SrEu3O4 (Pm-3m)

This crystal was built from EuO (Fm-3m) by replacing 25% of the Eu by Ba in an ordered pattern, then replacing Ba by Sr.

Our DFT code relaxed the cell in PBE, with our DFT code's soft PAW datasets, plane waves to 420 eV, Gaussian smearing of 0.1 eV. That geometry also served for PBEsol+U (VASP; U = 6 eV on Eu f) and r2SCAN (our DFT code). A copy was also relaxed with the machine-learned potential MACE-MPA-0.

Computing times, on virtual CPUs of a shared Intel Xeon (Granite Rapids) server
Method | k-points | One run
PBE (our DFT code) | 8×8×8 | 92 s on 1 CPU
PBEsol+U (VASP) | 8×8×8 | not given
r2SCAN (our DFT code) | 8×8×8 | 2.3 min on 2 CPUs
HSE06 (our DFT code) | 4×4×4 | 2.2 min on 2 CPUs
MACE-MPA-0 | n/a | under 1 s on 1 CPU
One run is the wall time to compute the 8-atom cell from scratch, at fixed geometry with those k-points, plus any analysis of its bands, orbitals and charges, which differs between methods.

The density of states is a broadened average over interpolated bands, and can be 20% or more from the value at the Fermi level itself. PBE often misses the gap of magnetic compounds like this one. PBE: Without U the 4f levels lie too near the Fermi level. PBEsol+U: An open 4f shell can settle in one of several states. r2SCAN: Without U the 4f levels lie too near the Fermi level. Bulk SrEu3O4 was computed with parallel spins. At its relaxed geometry under PBE, the lower of two antiparallel starts ends about 50 meV per magnetic atom higher, and no other order was tried.

Property | Method and value
Formation energy (eV/atom) | PBE gives −2.760
Spin moment per atom (μB) | PBE gives 2.62, PBEsol+U gives 2.63, r2SCAN gives 2.62
Volume per atom (Å³) | PBE gives 16.55, MACE-MPA-0 gives 16.78
Bulk modulus (GPa) | PBE gives 92, MACE-MPA-0 gives 88
Density of states at E_F (states/eV per atom) | PBE gives 0.56, PBEsol+U gives 0.05, r2SCAN gives 0.40
Shear modulus (GPa) | PBE gives 62, MACE-MPA-0 gives 60

It has no band gap in PBE.

At 0 K, MACE-MPA-0 finds no imaginary vibration in a supercell of 64 atoms.

The crystal is cubic (Pm-3m). Its primitive cell in fractional coordinates:
a, b, c = 5.097, 5.097, 5.097 Å; α, β, γ = 90°, 90°, 90°
O 0.5 0.5 0.5
O 0.5 0 0
O 0 0.5 0
O 0 0 0.5
Sr 0 0 0
Eu 0 0.5 0.5
Eu 0.5 0 0.5
Eu 0.5 0.5 0